Relaxed structures: InGa2N3

A uniaxial stress strained InGa2N3 along [11-20]. Positive strain is tensile. Indices refer to the conventional cell of the ordered crystal (P63mc). The atoms and the rest of the lattice relaxed, so that the only stress is the imposed one.

InGa2N3 (P63mc), +1% uniaxial strain along [11-20], relaxed in r2SCAN (VASP):
{"group": "Cmc2_1", "cell": {"a": 3.336, "b": 5.701, "c": 16.221}, "sites": [["Ga", "4a", 0, 0.3329, 0.1623], ["Ga", "4a", 0, 0.333, 0.5051], ["In", "4a", 0, 0.3326, 0.8334], ["N", "4a", 0, 0.3316, 0.2811], ["N", "4a", 0, 0.3323, 0.6253], ["N", "4a", 0, 0.3324, 0.9678]]}

InGa2N3 (P63mc), +1% uniaxial strain along [11-20], relaxed in PBEsol (Quantum ESPRESSO):
{"group": "Cmc2_1", "cell": {"a": 3.325, "b": 5.682, "c": 16.178}, "sites": [["Ga", "4a", 0, 0.3331, 0.5048], ["Ga", "4a", 0, 0.3333, 0.1624], ["In", "4a", 0, 0.3324, 0.8336], ["N", "4a", 0, 0.3318, 0.2814], ["N", "4a", 0, 0.332, 0.6253], ["N", "4a", 0, 0.3322, 0.9675]]}

InGa2N3 (P63mc), +2% uniaxial strain along [11-20], relaxed in r2SCAN (VASP):
{"group": "Cmc2_1", "cell": {"a": 3.369, "b": 5.682, "c": 16.19}, "sites": [["Ga", "4a", 0, 0.3327, 0.1622], ["Ga", "4a", 0, 0.3329, 0.505], ["In", "4a", 0, 0.3318, 0.8331], ["N", "4a", 0, 0.33, 0.2813], ["N", "4a", 0, 0.3312, 0.6254], ["N", "4a", 0, 0.3313, 0.9679]]}

InGa2N3 (P63mc), +2% uniaxial strain along [11-20], relaxed in PBEsol (Quantum ESPRESSO):
{"group": "Cmc2_1", "cell": {"a": 3.358, "b": 5.661, "c": 16.146}, "sites": [["Ga", "4a", 0, 0.333, 0.5047], ["Ga", "4a", 0, 0.3333, 0.1623], ["In", "4a", 0, 0.3314, 0.8334], ["N", "4a", 0, 0.3303, 0.2817], ["N", "4a", 0, 0.3306, 0.6254], ["N", "4a", 0, 0.331, 0.9676]]}

InGa2N3 (P63mc), +3% uniaxial strain along [11-20], relaxed in r2SCAN (VASP):
{"group": "Cmc2_1", "cell": {"a": 3.402, "b": 5.662, "c": 16.159}, "sites": [["Ga", "4a", 0, 0.3326, 0.1621], ["Ga", "4a", 0, 0.3331, 0.5049], ["In", "4a", 0, 0.3308, 0.8329], ["N", "4a", 0, 0.3285, 0.2815], ["N", "4a", 0, 0.3299, 0.968], ["N", "4a", 0, 0.33, 0.6256]]}

InGa2N3 (P63mc), +3% uniaxial strain along [11-20], relaxed in PBEsol (Quantum ESPRESSO):
{"group": "Cmc2_1", "cell": {"a": 3.39, "b": 5.642, "c": 16.117}, "sites": [["Ga", "4a", 0, 0.333, 0.5046], ["Ga", "4a", 0, 0.3332, 0.1622], ["In", "4a", 0, 0.3305, 0.8331], ["N", "4a", 0, 0.3288, 0.2819], ["N", "4a", 0, 0.3293, 0.6256], ["N", "4a", 0, 0.3298, 0.9677]]}

InGa2N3 (P63mc), +3% uniaxial strain along [11-20], other dimensions held, relaxed in r2SCAN (VASP):
{"group": "Cmc2_1", "cell": {"a": 3.402, "b": 5.722, "c": 16.251}, "sites": [["Ga", "4a", 0, 0.3329, 0.1623], ["Ga", "4a", 0, 0.3332, 0.5049], ["In", "4a", 0, 0.3316, 0.8328], ["N", "4a", 0, 0.3298, 0.2816], ["N", "4a", 0, 0.331, 0.9678], ["N", "4a", 0, 0.331, 0.6255]]}

InGa2N3 (P63mc), +3% uniaxial strain along [11-20], other dimensions held, relaxed in PBEsol (Quantum ESPRESSO):
{"group": "Cmc2_1", "cell": {"a": 3.39, "b": 5.701, "c": 16.209}, "sites": [["Ga", "4a", 0, 0.3332, 0.1624], ["Ga", "4a", 0, 0.3334, 0.5046], ["In", "4a", 0, 0.3313, 0.833], ["N", "4a", 0, 0.33, 0.2819], ["N", "4a", 0, 0.3307, 0.9676], ["N", "4a", 0, 0.3307, 0.6255]]}
